Orthorhombic NbZrW2C4 from first principles

This crystal was modelled from HfZrW2C4 (P2/m; itself made from HfWC2 by substitution) by replacing Hf by Nb, then rearranging the Zr and W atoms into a pattern of space group Imma.

How was it computed?
The geometry is from r2SCAN (our DFT code, 500 eV cutoff) under symmetry constraints. Single-point runs followed with the hybrid HSE06 (our DFT code).

Computing times, on virtual CPUs of a shared AMD EPYC server
Method | k-points | One run
r2SCAN (our DFT code) | 6×6×6 | 1.9 min on 1 CPU
r2SCAN (VASP) | 6×6×6 | not given
r2SCAN+rVV10+SOC (our DFT code) | 6×6×6 | 2.6 min on 2 CPUs
SCAN+rVV10 (VASP) | 6×6×6 | not given
HSE06 (our DFT code) | 6×6×6 | 1.8 min on 8 CPUs
One run is the wall time to compute the 16-atom cell from scratch, at fixed geometry with those k-points, plus any analysis of its bands, orbitals and charges, which differs between methods.

A machine-learned potential finds that this structure, once disturbed, distorts and gains at least 13 meV per atom. The formation energy's elemental references include diamond-cubic C. HSE06 tends to make a metal's bands too wide and its moments too large, so a GGA is often nearer to measurement. The density of states is a broadened average over interpolated bands, and can be 20% or more from the value at the Fermi level itself.

Where are the atoms?
The crystal is orthorhombic (Imma). Its primitive cell in extended XYZ format, in Å:
16
Lattice="1.8171 3.1571 -5.1575 1.8171 -3.1571 -5.1575 -3.6511 0 -5.1462" pbc="T T T"
C 0.008 0 -11.657
C -1.803 0 -6.49
C 0.06 0 -3.864
C 1.87 0 -9.031
C 0.966 -1.579 -6.488
C 0.966 1.579 -6.488
C -0.898 -1.579 -9.033
C -0.898 1.579 -9.033
Zr -3.609 0 -5.176
Zr 0.034 0 -7.76
W -1.792 0 -10.334
W -1.783 0 -2.603
W -2.7 -1.579 -7.755
W -2.7 1.579 -7.755
Nb -0.875 1.579 -5.182
Nb -0.875 -1.579 -5.182

What does the calculation predict?
Property | r2SCAN | HSE06
Formation energy (eV/atom) | −0.333 | n/a
Volume per atom (Å³) | 11.12 | n/a
Density of states within 0.4 eV of E_F (states/eV per atom) | 0.38 | 0.31

It has no band gap in r2SCAN, and the states at the Fermi level are mainly W d and Nb d. It has none in HSE06 either.

What is known of its stability?
At 0 K, PBEsol in our DFT code finds it unstable, with imaginary vibration at the zone centre (down to 68i cm⁻¹). In r2SCAN another ordering, of space group Imma, lies 58 meV/atom lower.